Crystal record: Hg4ZnCd5S6Te4 (Cm)

This crystal was built from Mg2Cd3S3Te2 (R3m; itself made from CdS by substitution) by replacing Mg by Hg, then replacing 16.7% of the Cd by Zn in an ordered pattern.

Method
Our DFT code relaxed the cell in r2SCAN, with our DFT code's soft PAW datasets, plane waves to 500 eV, Gaussian smearing of 0.02 eV. A copy was also relaxed with PBEsol (our DFT code) and the machine-learned potential SevenNet-0.

Computing times, on virtual CPUs of a shared AMD EPYC server
Method | k-points | One run
r2SCAN (our DFT code) | 5×3×5 | 2.3 min on 4 CPUs
r2SCAN (VASP) | 5×3×5 | not given
PBEsol (our DFT code) | 5×3×5 | 2.7 min on 2 CPUs
r2SCAN+SOC (our DFT code) | 5×3×5 | 2.5 min on 8 CPUs
HSE06 (our DFT code) | 3×2×3 | 4.2 min on 4 CPUs
SevenNet-0 | n/a | under 1 s on 1 CPU
One run is the wall time to compute the 20-atom cell from scratch, at fixed geometry with those k-points, plus any analysis of its bands, orbitals and charges, which differs between methods.

The formation energy's elemental references include the S8 molecule.

Structure
The crystal is monoclinic (Cm). Its primitive cell in POSCAR format:
Hg4ZnCd5S6Te4
1.0
-4.3207 0 0
0 -7.5068 0.0057
2.1604 1.2376 17.6689
Hg S Zn Cd Te
4 6 1 5 4
Direct
0.9956 0.9941 0.9911
0.4935 0.4963 0.9869
0.4016 0.8031 0.8032
0.8997 0.2974 0.7994
0.422 0.4745 0.844
0.924 0.9757 0.8479
0.2255 0.0762 0.4511
0.7203 0.5739 0.4407
0.1298 0.376 0.2597
0.6308 0.8796 0.2616
0.2916 0.0981 0.5833
0.792 0.5962 0.584
0.202 0.3982 0.404
0.7032 0.9043 0.4064
0.11 0.7041 0.22
0.609 0.2039 0.2181
0.3216 0.7896 0.6432
0.8194 0.2592 0.6388
0.0294 0.6726 0.0587
0.5289 0.1771 0.0579

Properties
Property | r2SCAN | PBEsol | SevenNet-0
Formation energy (eV/atom) | −0.491 | −0.370 | −0.393
Volume per atom (Å³) | 28.66 | 27.87 | 29.63
Bulk modulus (GPa) | n/a | n/a | 41

It has no band gap in r2SCAN.

Stability
At 0 K, SevenNet-0 finds no imaginary vibration in a supercell of 40 atoms. Its r2SCAN energy of mixing from Hg2Cd3S3Te2 and Hg2Zn3S3Te2 in the R3m structure is −11 meV/atom.